Cubic ScAuPtZn from first principles

ScAuPtZn was built from ScRhPtZn (F-43m) by replacing Rh by Au.

Our DFT code relaxed the cell in r2SCAN, with our DFT code's soft PAW datasets, plane waves to 500 eV, Gaussian smearing of 0.1 eV. A copy was also relaxed with the hybrid HSE06 (our DFT code).

Computing times, on virtual CPUs of a shared AMD EPYC server
Method | k-points | One run
r2SCAN (our DFT code) | 10×10×10 | 25 s on 1 CPU
r2SCAN (VASP) | 10×10×10 | not given
MS1 (VASP) | 10×10×10 | not given
LAK (VASP) | 10×10×10 | not given
HSE06 (our DFT code) | 8×8×8 | 37 s on 4 CPUs
One run is the wall time to compute the 4-atom cell from scratch, at fixed geometry with those k-points, plus any analysis of its bands, orbitals and charges, which differs between methods.

The plasma energy is the unscreened one, from the bands' slopes on the Fermi surface, which was sampled on a fine grid of its own, and not on the k-mesh. It is not the plasmon's energy, which is shifted by transitions between bands. Among metals that have been measured, Drude fits to optical data mostly come within 10% of such values for simple and noble metals. They are up to about 40% lower for transition metals and their compounds, and lower still for strongly correlated ones. Spin-orbit coupling can matter with Au and Pt: in tests on metals with 5d elements, it lowered the plasma energy by 5% typically and 17% at most. The product ρλ of resistivity and mean free path follows from the Fermi surface alone, which was sampled on a fine grid of its own, and not on the k-mesh. It assumes one mean free path λ for all electrons, and gives neither ρ nor λ by itself. The smaller it is, the less resistivity a thin film's or wire's surfaces add. As a guide to real films it is rough: among metals that have been measured, fits to resistivity against thickness match it for some, and are larger for most, at times tenfold. Spin-orbit coupling can matter with Au and Pt: in tests on W and Pt, it raised ρλ by 10 to 25%. HSE06 tends to make a metal's bands too wide and its moments too large, so a GGA is often nearer to measurement.

The crystal is cubic (F-43m). Its primitive cell in JSON:
{"lattice_angstrom": [[0.0, 3.2151, 3.2151], [3.2151, 0.0, 3.2151], [3.2151, 3.2151, 0.0]], "species": ["Sc", "Zn", "Au", "Pt"], "fractional": [[0.0, 0.0, 0.0], [0.5, 0.5, 0.5], [0.75, 0.75, 0.75], [0.25, 0.25, 0.25]]}

At 0 K, PBEsol in our DFT code finds an imaginary vibration in a supercell of 256 atoms, which may only come from too few k-points, though local-orbital LDA in the program SIESTA finds no imaginary vibration at the zone centre.

Property | Method and value
Formation energy (eV/atom) | r2SCAN gives −0.809, HSE06 gives −0.846
Volume per atom (Å³) | r2SCAN gives 16.62, HSE06 gives 16.78
Drude plasma energy (mean over directions), in eV | r2SCAN gives 6.96
Resistivity times mean free path, ρλ (mean over directions), in 10⁻¹⁶ Ω m² | r2SCAN gives 8.77

It has no band gap in r2SCAN. It has none in HSE06 either.